Relaxed structures: BaTe

Biaxial strain was applied to BaTe in the (001) plane. Positive strain is tensile. The atoms and the rest of the lattice relaxed, so that the only stress is the imposed one.

BaTe (Pm-3m), relaxed in vdW-DF-cx (SIESTA):
{"group": "Pm-3m", "cell": {"a": 4.2}, "sites": [["Ba", "1a", 0, 0, 0], ["Te", "1b", 0.5, 0.5, 0.5]]}

BaTe (Pm-3m), -0.5% biaxial strain in the (001) plane, relaxed in r2SCAN (VASP):
{"group": "P4/mmm", "cell": {"a": 4.221, "c": 4.246}, "sites": [["Ba", "1a", 0, 0, 0], ["Te", "1d", 0.5, 0.5, 0.5]]}

BaTe (Pm-3m), -0.5% biaxial strain in the (001) plane, relaxed in PBEsol (Quantum ESPRESSO):
{"group": "P4/mmm", "cell": {"a": 4.147, "c": 4.173}, "sites": [["Ba", "1a", 0, 0, 0], ["Te", "1d", 0.5, 0.5, 0.5]]}

BaTe (Pm-3m), -0.5% biaxial strain in the (001) plane, relaxed in vdW-DF-cx (SIESTA):
{"group": "P4/mmm", "cell": {"a": 4.179, "c": 4.203}, "sites": [["Ba", "1a", 0, 0, 0], ["Te", "1d", 0.5, 0.5, 0.5]]}

BaTe (Pm-3m), -1% biaxial strain in the (001) plane, relaxed in r2SCAN (VASP):
{"group": "P4/mmm", "cell": {"a": 4.199, "c": 4.251}, "sites": [["Ba", "1a", 0, 0, 0], ["Te", "1d", 0.5, 0.5, 0.5]]}

BaTe (Pm-3m), -1% biaxial strain in the (001) plane, relaxed in PBEsol (Quantum ESPRESSO):
{"group": "P4/mmm", "cell": {"a": 4.126, "c": 4.179}, "sites": [["Ba", "1a", 0, 0, 0], ["Te", "1d", 0.5, 0.5, 0.5]]}

BaTe (Pm-3m), -1% biaxial strain in the (001) plane, relaxed in vdW-DF-cx (SIESTA):
{"group": "P4/mmm", "cell": {"a": 4.158, "c": 4.208}, "sites": [["Ba", "1a", 0, 0, 0], ["Te", "1d", 0.5, 0.5, 0.5]]}

BaTe (Pm-3m), -1.5% biaxial strain in the (001) plane, relaxed in r2SCAN (VASP):
{"group": "P4/mmm", "cell": {"a": 4.178, "c": 4.257}, "sites": [["Ba", "1a", 0, 0, 0], ["Te", "1d", 0.5, 0.5, 0.5]]}

BaTe (Pm-3m), -1.5% biaxial strain in the (001) plane, relaxed in PBEsol (Quantum ESPRESSO):
{"group": "P4/mmm", "cell": {"a": 4.105, "c": 4.186}, "sites": [["Ba", "1a", 0, 0, 0], ["Te", "1d", 0.5, 0.5, 0.5]]}

BaTe (Pm-3m), -1.5% biaxial strain in the (001) plane, relaxed in vdW-DF-cx (SIESTA):
{"group": "P4/mmm", "cell": {"a": 4.137, "c": 4.215}, "sites": [["Ba", "1a", 0, 0, 0], ["Te", "1d", 0.5, 0.5, 0.5]]}

BaTe (Pm-3m), -1.5% biaxial strain in the (001) plane, other dimensions held, relaxed in r2SCAN (VASP):
{"group": "P4/mmm", "cell": {"a": 4.178, "c": 4.242}, "sites": [["Ba", "1a", 0, 0, 0], ["Te", "1d", 0.5, 0.5, 0.5]]}

BaTe (Pm-3m), -1.5% biaxial strain in the (001) plane, other dimensions held, relaxed in PBEsol (Quantum ESPRESSO):
{"group": "P4/mmm", "cell": {"a": 4.105, "c": 4.168}, "sites": [["Ba", "1a", 0, 0, 0], ["Te", "1d", 0.5, 0.5, 0.5]]}

BaTe (Pm-3m), -1.5% biaxial strain in the (001) plane, other dimensions held, relaxed in vdW-DF-cx (SIESTA):
{"group": "P4/mmm", "cell": {"a": 4.137, "c": 4.2}, "sites": [["Ba", "1a", 0, 0, 0], ["Te", "1d", 0.5, 0.5, 0.5]]}
